Orthorhombic BaHfV2O7 from first principles

This crystal was derived from BaZrTi2O7 (Imma; itself made from Y2Mo2O7 by substitution) by replacing Zr by Hf, then replacing Ti by V.

We optimised the atoms and lattice with plane-wave r2SCAN, keeping the symmetry. For comparison we relaxed it with PBEsol and the machine-learned potential PET-OMat-S.

Computing times, on virtual CPUs of a shared Intel Xeon (Granite Rapids) server
Method | k-points | One run
r2SCAN | 6×6×6 | 2.2 min on 8 CPUs
PBEsol | 6×6×6 | 93 s on 6 CPUs
r2SCAN (second run) | 6×6×6 | 6 min on 4 CPUs
HSE06 | 3×3×3 | 4.6 min on 8 CPUs
PET-OMat-S | n/a | under 1 s on 1 CPU
One run is the wall time to compute the 22-atom cell from scratch, at fixed geometry with those k-points, plus any analysis of its bands, orbitals and charges, which differs between methods.

A machine-learned potential finds that this structure, once disturbed, distorts and gains at least 65 meV per atom. r2SCAN tends to overstate a metal's moments. The density of states is a broadened average over interpolated bands, and can be 20% or more from the value at the Fermi level itself. The spins were started parallel, and another order may lie lower.

The crystal is orthorhombic (Imma). Its primitive cell in POSCAR format:
BaHfV2O7
1.0
-3.4587 3.6572 5.2883
3.4587 -3.6572 5.2883
3.4587 3.6572 -5.2883
O V Hf Ba
14 4 2 2
Direct
0.176 0.426 0.75
0.824 0.574 0.25
0.8249 0.6388 0.6959
0.5571 0.871 0.1959
0.8249 0.129 0.1861
0.799 0.049 0.75
0.4887 0.7387 0.75
0.4429 0.6388 0.3139
0.4429 0.129 0.8041
0.5113 0.2613 0.25
0.201 0.951 0.25
0.1751 0.871 0.8139
0.5571 0.3612 0.6861
0.1751 0.3612 0.3041
0 0 0
0.5 0 0.5
0.5 0.5 0.5
0.5 0 0
0.5 0.5 0
0 0.5 0.5
0 0 0.5
0 0.5 0

Method | Formation energy (eV/atom) | Spin moment per atom (μB) | Volume per atom (Å³) | Density of states within 0.4 eV of E_F (states/eV per atom)
r2SCAN | −2.931 | 0.18 | 12.16 | 0.19
PBEsol | −2.721 | 0.18 | 11.94 | 0.34
PET-OMat-S | n/a | n/a | 12.56 | n/a

It has no band gap in r2SCAN.

At 0 K, PET-OMat-S finds it unstable, with imaginary vibration at the zone centre (down to 245i cm⁻¹).